Relaxed structures: Ti2WAl

One point defect at a time was put into Ti2WAl: W-on-Al antisite; W vacancy; Al-on-W antisite. The perfect cell has 32 atoms. Its lattice was held, and the atoms relaxed.

Ti2WAl (Fm-3m), relaxed in r2SCAN:
{"group": "Fm-3m", "cell": {"a": 6.337}, "sites": [["Al", "4b", 0, 0, 0.5], ["Ti", "8c", 0.25, 0.25, 0.25], ["W", "4a", 0, 0, 0]]}

Ti2WAl (Fm-3m), relaxed in PBEsol:
{"group": "Fm-3m", "cell": {"a": 6.294}, "sites": [["Al", "4b", 0, 0, 0.5], ["Ti", "8c", 0.25, 0.25, 0.25], ["W", "4a", 0, 0, 0]]}

Ti2WAl (Fm-3m), relaxed in r2SCAN+SOC:
{"group": "Fm-3m", "cell": {"a": 6.336}, "sites": [["Al", "4b", 0, 0, 0.5], ["Ti", "8c", 0.25, 0.25, 0.25], ["W", "4a", 0, 0, 0]]}

A neutral W-on-Al antisite in Ti2WAl (Fm-3m), 32-atom cell, relaxed in r2SCAN:
{"group": "Fm-3m", "cell": {"a": 12.674}, "sites": [["Al", "4a", 0, 0, 0], ["Al", "24d", 0, 0.25, 0.25], ["Ti", "32f", 0.1219, 0.1219, 0.3781], ["Ti", "32f", 0.1255, 0.1255, 0.1255], ["W", "4b", 0, 0, 0.5], ["W", "8c", 0.25, 0.25, 0.25], ["W", "24e", 0, 0, 0.2452]]}

A neutral W-on-Al antisite in Ti2WAl (Fm-3m), 32-atom cell, relaxed in PBEsol:
{"group": "Fm-3m", "cell": {"a": 12.589}, "sites": [["Al", "4a", 0, 0, 0], ["Al", "24d", 0, 0.25, 0.25], ["Ti", "32f", 0.1219, 0.1219, 0.3781], ["Ti", "32f", 0.1256, 0.1256, 0.1256], ["W", "4b", 0, 0, 0.5], ["W", "8c", 0.25, 0.25, 0.25], ["W", "24e", 0, 0, 0.245]]}

A neutral W-on-Al antisite in Ti2WAl (Fm-3m), 32-atom cell, relaxed in r2SCAN+SOC:
{"group": "Fm-3m", "cell": {"a": 12.672}, "sites": [["Al", "4a", 0, 0, 0], ["Al", "24d", 0, 0.25, 0.25], ["Ti", "32f", 0.1221, 0.1221, 0.3779], ["Ti", "32f", 0.1255, 0.1255, 0.1255], ["W", "4b", 0, 0, 0.5], ["W", "8c", 0.25, 0.25, 0.25], ["W", "24e", 0, 0, 0.2456]]}

A neutral W vacancy in Ti2WAl (Fm-3m), 32-atom cell, relaxed in r2SCAN:
{"group": "Fm-3m", "cell": {"a": 12.674}, "sites": [["Al", "8c", 0.25, 0.25, 0.25], ["Al", "24e", 0, 0, 0.2565], ["Ti", "32f", 0.1223, 0.1223, 0.1223], ["Ti", "32f", 0.1261, 0.1261, 0.3739], ["W", "4b", 0, 0, 0.5], ["W", "24d", 0, 0.25, 0.25]]}

A neutral W vacancy in Ti2WAl (Fm-3m), 32-atom cell, relaxed in PBEsol:
{"group": "Fm-3m", "cell": {"a": 12.589}, "sites": [["Al", "8c", 0.25, 0.25, 0.25], ["Al", "24e", 0, 0, 0.2566], ["Ti", "32f", 0.122, 0.122, 0.122], ["Ti", "32f", 0.1261, 0.1261, 0.3739], ["W", "4b", 0, 0, 0.5], ["W", "24d", 0, 0.25, 0.25]]}

A neutral W vacancy in Ti2WAl (Fm-3m), 32-atom cell, relaxed in r2SCAN+SOC:
{"group": "Fm-3m", "cell": {"a": 12.672}, "sites": [["Al", "8c", 0.25, 0.25, 0.25], ["Al", "24e", 0, 0, 0.2565], ["Ti", "32f", 0.1221, 0.1221, 0.1221], ["Ti", "32f", 0.1261, 0.1261, 0.3739], ["W", "4b", 0, 0, 0.5], ["W", "24d", 0, 0.25, 0.25]]}

A neutral Al-on-W antisite in Ti2WAl (Fm-3m), 32-atom cell, relaxed in r2SCAN:
{"group": "Fm-3m", "cell": {"a": 12.674}, "sites": [["Al", "4a", 0, 0, 0], ["Al", "8c", 0.25, 0.25, 0.25], ["Al", "24e", 0, 0, 0.2535], ["Ti", "32f", 0.1254, 0.1254, 0.3746], ["Ti", "32f", 0.1261, 0.1261, 0.1261], ["W", "4b", 0, 0, 0.5], ["W", "24d", 0, 0.25, 0.25]]}

A neutral Al-on-W antisite in Ti2WAl (Fm-3m), 32-atom cell, relaxed in PBEsol:
{"group": "Fm-3m", "cell": {"a": 12.589}, "sites": [["Al", "4a", 0, 0, 0], ["Al", "8c", 0.25, 0.25, 0.25], ["Al", "24e", 0, 0, 0.2535], ["Ti", "32f", 0.1254, 0.1254, 0.3746], ["Ti", "32f", 0.1261, 0.1261, 0.1261], ["W", "4b", 0, 0, 0.5], ["W", "24d", 0, 0.25, 0.25]]}

A neutral Al-on-W antisite in Ti2WAl (Fm-3m), 32-atom cell, relaxed in r2SCAN+SOC:
{"group": "Fm-3m", "cell": {"a": 12.672}, "sites": [["Al", "4a", 0, 0, 0], ["Al", "8c", 0.25, 0.25, 0.25], ["Al", "24e", 0, 0, 0.2536], ["Ti", "32f", 0.1254, 0.1254, 0.3746], ["Ti", "32f", 0.1261, 0.1261, 0.1261], ["W", "4b", 0, 0, 0.5], ["W", "24d", 0, 0.25, 0.25]]}
